Relaxed structures: Cd2SeTe

The amount of Sb in Cd2SeTe was varied, by putting it in place of one Se atom (site 3 of 3) in cells of 36 and 24 atoms. In each cell the atoms and the lattice relaxed.

Cd2SeTe (Cm), relaxed in PBE (VASP):
{"group": "Cm", "cell": {"a": 15.031, "b": 4.539, "c": 12.793, "beta": 115.17}, "sites": [["Cd", "2a", 0.0091, 0, 0.0076], ["Cd", "2a", 0.158, 0.5, 0.3222], ["Cd", "2a", 0.16, 0.5, 0.8369], ["Cd", "2a", 0.3353, 0, 0.1544], ["Cd", "2a", 0.339, 0, 0.6676], ["Cd", "2a", 0.4986, 0.5, 0.5111], ["Se", "2a", 0.0002, 0.5, 0.1187], ["Se", "2a", 0.0015, 0.5, 0.63], ["Se", "2a", 0.1661, 0, 0.9573], ["Te", "2a", 0.1643, 0, 0.4581], ["Te", "2a", 0.3339, 0.5, 0.2883], ["Te", "2a", 0.3341, 0.5, 0.7979]]}

Sb substituting for Se (site 3 of 3) in Cd2SeTe (Cm), 11.1% Sb, relaxed in PBE (VASP):
36
Lattice="7.5775 -6.8266 0.0055 -7.5775 -6.8266 -0.0055 5.5024 0 -11.5543" pbc="T T T"
Se 2.765 -9.063 -11.067
Sb 10.353 -6.827 -11.086
Se 2.765 -4.59 -11.067
Cd 2.153 -11.319 -9.679
Cd 2.197 -6.827 -9.652
Cd 2.153 -2.334 -9.679
Te 6.881 -9.129 -9.188
Te -0.623 -6.827 -9.195
Te 6.881 -4.524 -9.188
Cd 6.068 -11.4 -7.702
Cd 6.106 -6.827 -7.718
Cd 6.068 -2.253 -7.702
Se 3.426 -11.371 -7.258
Se 3.457 -6.827 -7.257
Se 3.426 -2.282 -7.258
Cd 2.832 -9.098 -5.893
Cd 10.378 -6.827 -5.908
Cd 2.832 -4.555 -5.893
Te 0.035 -9.104 -5.301
Te 7.601 -6.827 -5.289
Te 0.035 -4.55 -5.301
Cd -0.676 -6.827 -3.762
Cd -0.599 -11.38 -3.708
Cd -0.599 -2.273 -3.708
Te -3.491 -6.827 -3.353
Te 4.136 -9.081 -3.339
Te 4.136 -4.573 -3.339
Cd 3.387 -11.357 -1.795
Cd 3.213 -6.827 -1.806
Cd 3.387 -2.296 -1.795
Se 0.723 -11.35 -1.385
Se 0.569 -6.827 -1.397
Se 0.723 -2.303 -1.385
Cd -0.092 -9.118 -0.074
Cd 7.553 -6.827 -0.099
Cd -0.092 -4.536 -0.074

Sb substituting for Se (site 3 of 3) in Cd2SeTe (Cm), 16.7% Sb, spin-polarized, relaxed in PBE (VASP):
24
Lattice="7.5251 2.2343 -0.025 -0.0298 9.036 -0.0117 2.0278 -2.2805 11.7666" pbc="T T T"
Se 4.794 2.24 0.494
Sb 4.769 6.761 0.477
Cd 4.236 4.467 1.992
Cd 4.149 9.063 1.959
Te 1.336 0.037 2.393
Te 1.359 4.494 2.36
Cd 8.066 4.516 3.934
Cd 8.078 9.005 3.85
Se 5.436 9.045 4.344
Se 5.43 4.465 4.417
Cd 4.809 6.785 5.699
Cd 4.856 2.207 5.809
Te 2.028 6.762 6.327
Te 2.057 2.237 6.375
Cd 1.419 -0.031 7.973
Cd 1.396 4.511 7.953
Te 6.086 6.776 8.266
Te 6.117 2.213 8.364
Cd 5.401 -0.052 9.948
Cd 5.354 4.537 9.872
Se 2.724 -0.075 10.32
Se 2.664 4.504 10.308
Cd 1.999 2.204 11.602
Cd 9.434 8.97 11.641
